Relaxed structures: WMo3P6As2

One point defect at a time was put into WMo3P6As2: Mo-on-P antisite (site 3 of 6); W-on-As antisite (next to 3 Mo and 1 P); As-on-Mo antisite (site 3 of 3). The perfect cell has 36 atoms. Its lattice was held, and the atoms relaxed.

A neutral Mo-on-P antisite (site 3 of 6) in WMo3P6As2 (Cm), 36-atom cell, relaxed in r2SCAN:
36
Lattice="5.6779 4.7824 0.0014 -5.6779 4.7824 -0.0014 -0.144 0 10.1474" pbc="T T T"
Mo 1.077 3.173 0.018
Mo -4.667 4.782 0.039
Mo 1.077 6.392 0.018
P 3.447 3.202 0.981
P 3.447 6.363 0.981
P -2.533 4.782 1.313
P 0.712 1.616 1.891
P 0.708 4.782 1.861
P 0.712 7.949 1.891
W -1.08 3.212 2.505
W 4.617 4.782 2.526
W -1.08 6.352 2.505
As -3.434 3.161 3.553
As 2.267 4.782 3.555
As -3.434 6.404 3.553
P -0.841 1.595 4.46
P -0.836 4.782 4.473
P -0.841 7.969 4.46
Mo 0.965 3.198 5.1
Mo -4.715 4.782 5.073
Mo 0.965 6.367 5.1
P -2.336 4.782 6.041
P 3.335 3.197 6.059
P 3.335 6.368 6.059
P 0.658 1.579 6.952
P 0.66 4.782 6.98
P 0.658 7.986 6.952
Mo -1.118 3.181 7.545
Mo -1.118 6.384 7.545
Mo 4.538 4.782 7.588
As -3.456 3.22 8.608
As 2.204 4.782 8.612
As -3.456 6.345 8.608
P -0.89 1.64 9.498
P -0.89 7.925 9.498
Mo -1.099 4.782 9.84

A neutral Mo-on-P antisite (site 3 of 6) in WMo3P6As2 (Cm), 36-atom cell, relaxed in PBEsol:
36
Lattice="5.6487 4.7292 -0.0039 -5.6487 4.7292 0.0039 -0.1528 0 10.0609" pbc="T T T"
Mo 1.066 3.14 0.008
Mo -4.643 4.729 0.031
Mo 1.066 6.318 0.008
P 3.399 3.164 0.964
P 3.399 6.295 0.964
P -2.573 4.729 1.346
P 0.719 4.729 1.826
P 0.721 1.6 1.865
P 0.721 7.859 1.865
W -1.071 3.176 2.476
W 4.599 4.729 2.49
W -1.071 6.282 2.476
As -3.393 3.123 3.537
As 2.275 4.729 3.528
As -3.393 6.335 3.537
P -0.845 1.579 4.421
P -0.844 4.729 4.437
P -0.845 7.88 4.421
Mo -4.696 4.729 5.03
Mo 0.953 3.163 5.053
Mo 0.953 6.296 5.053
P 3.29 3.159 6.01
P -2.358 4.729 6.002
P 3.29 6.299 6.01
P 0.659 1.562 6.893
P 0.66 4.729 6.921
P 0.659 7.897 6.893
Mo -1.115 3.145 7.48
Mo 4.515 4.729 7.512
Mo -1.115 6.313 7.48
As -3.413 3.179 8.547
As 2.217 4.729 8.544
As -3.413 6.279 8.547
P -0.901 1.623 9.411
P -0.901 7.835 9.411
Mo -1.164 4.729 9.776

A neutral W-on-As antisite (next to 3 Mo and 1 P) in WMo3P6As2 (Cm), 36-atom cell, relaxed in r2SCAN:
36
Lattice="5.6779 4.7824 0.0014 -5.6779 4.7824 -0.0014 -0.144 0 10.1474" pbc="T T T"
Mo -4.668 4.782 0.037
Mo 0.98 3.204 0.07
Mo 0.98 6.361 0.07
P 3.393 3.234 0.994
P -2.276 4.782 1.007
P 3.393 6.331 0.994
P 0.706 1.579 1.915
P 0.701 4.782 1.945
P 0.706 7.986 1.915
W -1.074 3.177 2.528
W 4.616 4.782 2.534
W -1.074 6.388 2.528
As -3.415 3.172 3.545
As -3.415 6.392 3.545
As 2.27 4.782 3.563
P -0.838 1.587 4.478
P -0.851 4.782 4.456
P -0.838 7.978 4.478
Mo 0.962 3.198 5.094
Mo -4.69 4.782 5.084
Mo 0.962 6.366 5.094
P 3.333 3.226 6.082
P -2.335 4.782 6.055
P 3.333 6.339 6.082
P 0.658 1.624 6.923
P 0.658 7.941 6.923
P 0.671 4.782 6.997
Mo -1.148 3.172 7.583
Mo 4.633 4.782 7.587
Mo -1.148 6.393 7.583
As -3.507 3.071 8.602
As -3.507 6.494 8.602
W 2.225 4.782 8.779
P -0.957 1.529 9.509
P -0.957 8.036 9.509
P -0.928 4.782 9.551

A neutral W-on-As antisite (next to 3 Mo and 1 P) in WMo3P6As2 (Cm), 36-atom cell, relaxed in PBEsol:
36
Lattice="5.6487 4.7292 -0.0039 -5.6487 4.7292 0.0039 -0.1528 0 10.0609" pbc="T T T"
Mo -4.647 4.729 0.026
Mo 0.947 3.16 0.054
Mo 0.947 6.299 0.054
P 3.325 3.208 0.98
P -2.304 4.729 1.002
P 3.325 6.251 0.98
P 0.71 1.562 1.887
P 0.697 4.729 1.91
P 0.71 7.896 1.887
W -1.074 3.137 2.492
W 4.589 4.729 2.504
W -1.074 6.321 2.492
As -3.382 3.131 3.529
As 2.274 4.729 3.535
As -3.382 6.328 3.529
P -0.847 1.573 4.443
P -0.856 4.729 4.421
P -0.847 7.885 4.443
Mo -4.672 4.729 5.038
Mo 0.951 3.172 5.052
Mo 0.951 6.287 5.052
P 3.282 3.198 6.032
P -2.353 4.729 6.01
P 3.282 6.261 6.032
P 0.667 1.618 6.858
P 0.667 7.841 6.858
P 0.719 4.729 7.002
Mo -1.143 3.138 7.515
Mo 4.627 4.729 7.483
Mo -1.143 6.32 7.515
As -3.469 3.039 8.544
As -3.469 6.419 8.544
W 2.316 4.729 8.799
P -0.98 1.499 9.406
P -0.98 7.959 9.406
P -0.959 4.729 9.457

A neutral As-on-Mo antisite (site 3 of 3) in WMo3P6As2 (Cm), 36-atom cell, relaxed in r2SCAN:
36
Lattice="5.6779 4.7824 0.0014 -5.6779 4.7824 -0.0014 -0.144 0 10.1474" pbc="T T T"
Mo 1 3.232 0.06
Mo 1 6.332 0.06
P 3.423 3.213 1.021
P -2.06 4.782 0.996
P 3.423 6.352 1.021
P 0.613 1.606 1.894
P 0.613 7.959 1.894
P 0.694 4.782 1.951
W -1.092 3.196 2.574
W 4.573 4.782 2.604
W -1.092 6.369 2.574
As -3.478 3.207 3.528
As -3.478 6.357 3.528
As 2.232 4.782 3.585
P -0.87 1.593 4.501
P -0.872 4.782 4.513
P -0.87 7.971 4.501
Mo 0.942 3.177 5.127
Mo -4.748 4.782 5.121
Mo 0.942 6.388 5.127
P 3.303 3.171 6.059
P -2.401 4.782 6.085
P 3.303 6.393 6.059
P 0.646 4.782 6.948
P 0.619 1.537 6.997
P 0.619 8.028 6.997
Mo -1.145 3.182 7.587
Mo 4.499 4.782 7.607
Mo -1.145 6.383 7.587
As -3.46 3.005 8.594
As 2.155 4.782 8.624
As -3.46 6.56 8.594
P -0.973 1.675 9.495
P -0.859 4.782 9.479
P -0.973 7.89 9.495
As -4.211 4.782 10.004

A neutral As-on-Mo antisite (site 3 of 3) in WMo3P6As2 (Cm), 36-atom cell, relaxed in PBEsol:
36
Lattice="5.6487 4.7292 -0.0039 -5.6487 4.7292 0.0039 -0.1528 0 10.0609" pbc="T T T"
Mo 0.998 3.196 0.056
Mo 0.998 6.262 0.056
P 3.376 3.176 1.011
P -2.099 4.729 1.003
P 3.376 6.283 1.011
P 0.626 1.576 1.865
P 0.703 4.729 1.93
P 0.626 7.882 1.865
W -1.08 3.156 2.548
W -1.08 6.302 2.548
W 4.554 4.729 2.57
As -3.436 3.171 3.51
As -3.436 6.288 3.51
As 2.244 4.729 3.564
P -0.875 1.576 4.467
P -0.877 4.729 4.478
P -0.875 7.883 4.467
Mo 0.931 3.141 5.078
Mo -4.728 4.729 5.077
Mo 0.931 6.318 5.078
P 3.253 3.139 6.012
P -2.418 4.729 6.042
P 3.253 6.32 6.012
P 0.621 1.529 6.931
P 0.645 4.729 6.893
P 0.621 7.93 6.931
Mo -1.141 3.147 7.514
Mo 4.475 4.729 7.532
Mo -1.141 6.312 7.514
As -3.422 2.962 8.525
As -3.422 6.496 8.525
As 2.17 4.729 8.559
P -0.972 1.647 9.421
P -0.887 4.729 9.404
P -0.972 7.811 9.421
As -4.281 4.729 9.91
